Relaxed structures: TiO2

Biaxial strain was applied to TiO2 in the (110) plane. Positive strain is tensile. The atoms and the rest of the lattice relaxed, so that the only stress is the imposed one.

TiO2 (I41/amd), -1% biaxial strain in the (110) plane, relaxed in PBEsol (VASP):
{"group": "Fddd", "origin": 2, "cell": {"a": 5.283, "b": 5.395, "c": 9.468}, "sites": [["O", "16g", 0.125, 0.125, 0.4162], ["Ti", "8b", 0.125, 0.125, 0.625]]}

TiO2 (I41/amd), -2% biaxial strain in the (110) plane, relaxed in PBEsol (VASP):
{"group": "Fddd", "origin": 2, "cell": {"a": 5.229, "b": 5.453, "c": 9.372}, "sites": [["O", "16g", 0.125, 0.125, 0.4149], ["Ti", "8b", 0.125, 0.125, 0.625]]}

TiO2 (I41/amd), -3% biaxial strain in the (110) plane, relaxed in PBEsol (VASP):
{"group": "Fddd", "origin": 2, "cell": {"a": 5.176, "b": 5.511, "c": 9.277}, "sites": [["O", "16g", 0.125, 0.125, 0.4136], ["Ti", "8b", 0.125, 0.125, 0.625]]}

TiO2 (I41/amd), -3% biaxial strain in the (110) plane, other dimensions held, relaxed in PBEsol (VASP):
{"group": "Fddd", "origin": 2, "cell": {"a": 5.176, "b": 5.336, "c": 9.277}, "sites": [["O", "16g", 0.125, 0.125, 0.4138], ["Ti", "8b", 0.125, 0.125, 0.625]]}
